Computed properties of Au3CuSn4 (C2/m)

The starting structure is that of AuSn (P6_3/mmc), with 1/4 of the Au replaced by Cu in one ordered arrangement.

How was it computed?
We optimised the atoms and lattice with plane-wave PBEsol in VASP, keeping the symmetry. For comparison we relaxed it with the machine-learned potential PET-MAD-S 1.6.

Computing times, on virtual CPUs of a shared server
Method | k-points | One run
PBEsol (VASP) | 8×8×8 | 2.9 min on 6 CPUs
PET-MAD-S 1.6 | n/a | under 1 s on 1 CPU
One run is the wall time to compute the 8-atom cell from scratch, at fixed geometry with those k-points, plus any analysis of its bands, orbitals and charges, which differs between methods.

The density of states is a broadened average over interpolated bands, and can be 20% or more from the value at the Fermi level itself.

Where are the atoms?
The crystal is monoclinic, C2/m (No. 12), with a = 13.039 Å, b = 4.302 Å, c = 7.413 Å, β = 124.4°. Its sites are Cu 2a (0, 0, 0); Sn 4i (0.3861, 0, 0.047), 4i (0.1261, 0, 0.458); Au 4i (0.2411, 0, 0.230), 2d (0, 1/2, 1/2).

What is known of its stability?
At 0 K, PET-MAD-S 1.6 finds no imaginary vibration in a supercell of 64 atoms.

What does the calculation predict?
Property | PBEsol | PET-MAD-S 1.6
Formation energy (eV/atom) | −0.183 | −0.091
Volume per atom (Å³) | 21.44 | 21.90
Bulk modulus (GPa) | n/a | 80
Density of states at E_F (states/eV per atom) | 0.32 | n/a

It has no band gap in PBEsol.